Relaxed structures: Ni2CuAl5

Films of Ni2CuAl5 with (11-20) faces were cut to different thicknesses. Each has the bulk's composition, and bare surfaces. The in-plane lattice was held at the bulk's, and all atoms relaxed.

Ni2CuAl5 (R3m), relaxed in PBEsol:
{"group": "R3m", "cell": {"a": 2.781, "c": 48.852}, "sites": [["Al", "3a", 0, 0, 0.1311], ["Al", "3a", 0, 0, 0.2469], ["Al", "3a", 0, 0, 0.37], ["Al", "3a", 0, 0, 0.6278], ["Al", "3a", 0, 0, 0.7505], ["Cu", "3a", 0, 0, 0.8736], ["Ni", "3a", 0, 0, 0.5011], ["Ni", "3a", 0, 0, 0.999]]}

Ni2CuAl5 (R3m), relaxed in r2SCAN+rVV10:
{"group": "R3m", "cell": {"a": 2.766, "c": 48.928}, "sites": [["Al", "3a", 0, 0, 0.1308], ["Al", "3a", 0, 0, 0.2471], ["Al", "3a", 0, 0, 0.3702], ["Al", "3a", 0, 0, 0.6278], ["Al", "3a", 0, 0, 0.7505], ["Cu", "3a", 0, 0, 0.8736], ["Ni", "3a", 0, 0, 0.5009], ["Ni", "3a", 0, 0, 0.9991]]}

The (11-20) surface of Ni2CuAl5 (R3m), 4.2 Å film, relaxed in r2SCAN:
24
Lattice="16.4079 0.0061 0 -0.4704 4.78 0 0 0 15.7793" pbc="T T F"
Al 3.984 1.173 6.434
Al 6.113 2.959 6.435
Al 14.484 0.522 6.457
Al 11.866 3.669 6.452
Al 1.391 4.161 6.453
Cu 9.989 1.94 6.696
Ni 16.137 2.353 6.657
Ni 7.763 4.74 6.728
Al 6.308 0.618 7.89
Al 12.088 1.25 7.89
Al 1.667 1.739 7.89
Ni 7.927 2.447 7.89
Al 14.201 2.949 7.89
Al 3.752 3.563 7.89
Cu 9.849 4.276 7.89
Ni 15.91 4.737 7.89
Cu 9.989 1.94 9.083
Ni 16.137 2.353 9.122
Ni 7.763 4.74 9.051
Al 14.484 0.522 9.322
Al 3.984 1.173 9.345
Al 6.113 2.959 9.344
Al 11.866 3.669 9.327
Al 1.391 4.161 9.326

The (11-20) surface of Ni2CuAl5 (R3m), 4.2 Å film, relaxed in PBEsol:
24
Lattice="16.3632 -0.0029 0 -0.4718 4.7937 0 0 0 15.7793" pbc="T T F"
Al 14.455 0.511 6.439
Al 3.976 1.178 6.424
Al 6.108 3.006 6.424
Al 11.817 3.66 6.442
Al 1.366 4.143 6.44
Cu 9.958 1.926 6.697
Ni 16.09 2.331 6.671
Ni 7.751 4.783 6.733
Al 6.295 0.658 7.89
Al 12.048 1.231 7.89
Al 1.666 1.712 7.89
Ni 7.913 2.48 7.89
Al 14.152 2.949 7.89
Al 3.74 3.576 7.89
Cu 9.819 4.266 7.89
Ni 15.858 4.726 7.89
Ni 7.751 4.783 9.047
Cu 9.958 1.926 9.083
Ni 16.09 2.331 9.108
Al 14.455 0.511 9.34
Al 11.817 3.66 9.337
Al 1.366 4.143 9.34
Al 3.976 1.178 9.355
Al 6.108 3.006 9.355

The (11-20) surface of Ni2CuAl5 (R3m), 4.2 Å film, relaxed in r2SCAN+rVV10:
24
Lattice="16.3881 0.0084 0 -0.4692 4.7674 0 0 0 15.7793" pbc="T T F"
Al 3.98 1.176 6.431
Al 6.109 2.956 6.431
Al 11.848 3.655 6.45
Al 1.387 4.154 6.447
Al 14.47 0.516 6.452
Cu 9.974 1.928 6.698
Ni 16.118 2.348 6.658
Ni 7.758 4.737 6.729
Al 6.3 0.621 7.89
Al 12.072 1.243 7.89
Al 1.667 1.738 7.89
Ni 7.92 2.447 7.89
Al 14.182 2.938 7.89
Al 3.749 3.559 7.89
Cu 9.836 4.259 7.89
Ni 15.892 4.725 7.89
Ni 7.758 4.737 9.05
Cu 9.974 1.928 9.082
Ni 16.118 2.348 9.121
Al 14.47 0.516 9.327
Al 3.98 1.176 9.348
Al 6.109 2.956 9.348
Al 11.848 3.655 9.33
Al 1.387 4.154 9.332

The (11-20) surface of Ni2CuAl5 (R3m), 5.6 Å film, relaxed in r2SCAN:
32
Lattice="16.4079 0.0061 0 -0.4704 4.78 0 0 0 17.1689" pbc="T T F"
Al 14.482 0.574 6.442
Al 3.981 1.164 6.411
Al 1.371 4.133 6.448
Al 6.151 2.997 6.464
Al 11.847 3.641 6.486
Cu 9.994 1.887 6.8
Ni 16.136 2.358 6.786
Ni 7.77 4.75 6.849
Al 6.277 0.648 7.832
Al 12.115 1.227 7.817
Al 3.752 3.553 7.811
Ni 15.91 4.764 7.8
Al 1.674 1.715 7.87
Ni 7.941 2.421 7.911
Al 14.193 3.011 7.868
Cu 9.844 4.231 7.879
Ni 8.176 0.031 9.258
Al 14.428 0.621 9.301
Cu 10.08 1.841 9.29
Al 6.042 3.038 9.336
Al 1.439 4.105 9.299
Al 3.987 1.163 9.358
Ni 16.145 2.374 9.369
Al 11.88 3.617 9.352
Ni 8.005 2.36 10.32
Cu 9.759 4.277 10.369
Ni 15.901 4.748 10.383
Al 6.386 0.607 10.705
Al 12.083 1.251 10.683
Al 1.606 1.743 10.721
Al 14.246 2.964 10.727
Al 3.746 3.554 10.758

The (11-20) surface of Ni2CuAl5 (R3m), 5.6 Å film, relaxed in PBEsol:
32
Lattice="16.3632 -0.0029 0 -0.4718 4.7937 0 0 0 17.1689" pbc="T T F"
Al 14.453 0.57 6.416
Al 3.967 1.174 6.38
Al 6.157 3.044 6.435
Al 1.338 4.119 6.417
Al 11.807 3.616 6.469
Cu 9.964 1.869 6.805
Ni 16.089 2.341 6.815
Ni 8.226 0.007 6.867
Al 6.257 0.691 7.833
Al 12.075 1.193 7.81
Al 3.742 3.569 7.788
Ni 15.859 4.757 7.805
Al 1.677 1.692 7.875
Ni 7.924 2.458 7.905
Al 14.142 3.015 7.87
Cu 9.816 4.209 7.878
Ni 8.16 0.061 9.264
Al 14.378 0.618 9.299
Cu 10.052 1.812 9.291
Al 6.021 3.087 9.336
Al 1.441 4.089 9.294
Al 3.977 1.172 9.381
Ni 16.095 2.36 9.364
Al 11.839 3.59 9.359
Ni 7.99 2.404 10.302
Cu 9.728 4.266 10.364
Ni 15.853 4.738 10.354
Al 6.393 0.648 10.734
Al 12.043 1.219 10.7
Al 1.574 1.722 10.752
Al 14.217 2.966 10.753
Al 3.731 3.571 10.789

The (11-20) surface of Ni2CuAl5 (R3m), 5.6 Å film, relaxed in r2SCAN+rVV10:
32
Lattice="16.3881 0.0084 0 -0.4692 4.7674 0 0 0 17.1689" pbc="T T F"
Al 14.465 0.571 6.437
Al 3.978 1.163 6.407
Al 1.366 4.12 6.443
Al 6.15 2.996 6.458
Al 11.829 3.631 6.48
Cu 9.979 1.882 6.801
Ni 16.116 2.35 6.792
Ni 7.766 4.749 6.852
Al 6.27 0.652 7.834
Al 12.098 1.223 7.817
Al 3.75 3.544 7.809
Ni 15.89 4.75 7.805
Al 1.675 1.707 7.872
Ni 7.935 2.424 7.913
Al 14.172 3.002 7.87
Cu 9.831 4.218 7.884
Ni 8.169 0.04 9.256
Al 14.407 0.619 9.299
Cu 10.066 1.834 9.285
Al 6.036 3.036 9.334
Al 1.441 4.091 9.297
Al 3.984 1.161 9.36
Ni 16.125 2.366 9.364
Al 11.864 3.607 9.352
Ni 8.001 2.366 10.317
Cu 9.744 4.266 10.368
Ni 15.882 4.734 10.377
Al 6.385 0.612 10.711
Al 12.064 1.247 10.689
Al 1.601 1.736 10.726
Al 14.23 2.955 10.732
Al 3.744 3.546 10.762

The (11-20) surface of Ni2CuAl5 (R3m), 6.9 Å film, relaxed in r2SCAN:
40
Lattice="16.4079 0.0061 0 -0.4704 4.78 0 0 0 18.5586" pbc="T T F"
Al 1.349 4.172 6.414
Al 14.525 0.627 6.455
Al 3.99 1.188 6.452
Al 6.2 2.986 6.461
Al 11.781 3.568 6.493
Cu 9.97 1.863 6.817
Ni 16.13 2.408 6.758
Ni 7.8 4.725 6.89
Al 6.296 0.632 7.835
Al 12.103 1.167 7.809
Al 1.667 1.766 7.83
Al 14.183 3.035 7.84
Al 3.755 3.572 7.787
Ni 16.386 0.009 7.861
Ni 7.948 2.385 8
Cu 9.832 4.187 7.99
Al 14.488 0.664 9.279
Al 3.978 1.183 9.279
Cu 10.041 1.772 9.279
Ni 16.146 2.416 9.279
Al 6.036 3.06 9.279
Al 11.878 3.539 9.279
Al 1.408 4.14 9.279
Ni 7.73 4.775 9.279
Ni 7.948 2.385 10.558
Cu 9.832 4.187 10.569
Ni 16.386 0.009 10.697
Al 6.296 0.632 10.724
Al 12.103 1.167 10.75
Al 1.667 1.766 10.728
Al 14.183 3.035 10.718
Al 3.755 3.572 10.772
Cu 9.97 1.863 11.742
Ni 7.8 4.725 11.669
Ni 16.13 2.408 11.8
Al 14.525 0.627 12.103
Al 3.99 1.188 12.106
Al 6.2 2.986 12.097
Al 11.781 3.568 12.066
Al 1.349 4.172 12.144

The (11-20) surface of Ni2CuAl5 (R3m), 6.9 Å film, relaxed in PBEsol:
40
Lattice="16.3632 -0.0029 0 -0.4718 4.7937 0 0 0 18.5586" pbc="T T F"
Al 14.502 0.624 6.429
Al 3.978 1.19 6.423
Al 6.214 3.019 6.436
Al 1.316 4.169 6.385
Al 11.73 3.55 6.475
Cu 9.936 1.853 6.825
Ni 16.081 2.402 6.771
Ni 7.79 4.758 6.898
Al 6.283 0.656 7.822
Al 12.064 1.142 7.796
Al 1.66 1.757 7.825
Al 14.136 3.041 7.837
Al 3.743 3.581 7.759
Ni 15.867 4.788 7.867
Ni 7.931 2.406 8.011
Cu 9.802 4.177 7.999
Ni 8.177 0.01 9.279
Al 14.449 0.659 9.279
Al 3.966 1.186 9.279
Cu 10.017 1.752 9.279
Ni 16.097 2.411 9.279
Al 6.016 3.092 9.279
Al 11.837 3.52 9.279
Al 1.401 4.14 9.279
Ni 7.931 2.406 10.548
Cu 9.802 4.177 10.56
Al 6.283 0.656 10.736
Al 1.66 1.757 10.734
Al 14.136 3.041 10.722
Ni 15.867 4.788 10.691
Al 12.064 1.142 10.762
Al 3.743 3.581 10.799
Cu 9.936 1.853 11.734
Ni 7.79 4.758 11.66
Ni 16.081 2.402 11.788
Al 14.502 0.624 12.129
Al 3.978 1.19 12.136
Al 6.214 3.019 12.122
Al 11.73 3.55 12.083
Al 1.316 4.169 12.174

The (11-20) surface of Ni2CuAl5 (R3m), 6.9 Å film, relaxed in r2SCAN+rVV10:
40
Lattice="16.3881 0.0084 0 -0.4692 4.7674 0 0 0 18.5586" pbc="T T F"
Al 3.986 1.185 6.441
Al 1.342 4.16 6.408
Al 14.51 0.623 6.45
Al 6.202 2.982 6.455
Al 11.762 3.559 6.488
Cu 9.955 1.858 6.822
Ni 16.11 2.401 6.766
Ni 7.796 4.72 6.894
Al 6.29 0.634 7.836
Al 12.086 1.164 7.81
Al 1.667 1.761 7.832
Al 14.163 3.027 7.842
Al 3.752 3.563 7.783
Ni 16.365 0.01 7.868
Ni 7.942 2.384 8.006
Cu 9.819 4.176 7.996
Al 14.468 0.662 9.279
Al 3.975 1.18 9.279
Cu 10.028 1.768 9.279
Ni 16.126 2.41 9.279
Al 6.029 3.056 9.279
Al 11.863 3.53 9.279
Al 1.408 4.128 9.279
Ni 7.724 4.767 9.279
Ni 7.942 2.384 10.553
Cu 9.819 4.176 10.562
Ni 16.365 0.01 10.691
Al 6.29 0.634 10.723
Al 12.086 1.164 10.748
Al 1.667 1.761 10.727
Al 14.163 3.027 10.717
Al 3.752 3.563 10.776
Cu 9.955 1.858 11.737
Ni 7.796 4.72 11.665
Ni 16.11 2.401 11.793
Al 14.51 0.623 12.108
Al 3.986 1.185 12.117
Al 6.202 2.982 12.104
Al 11.762 3.559 12.071
Al 1.342 4.16 12.151
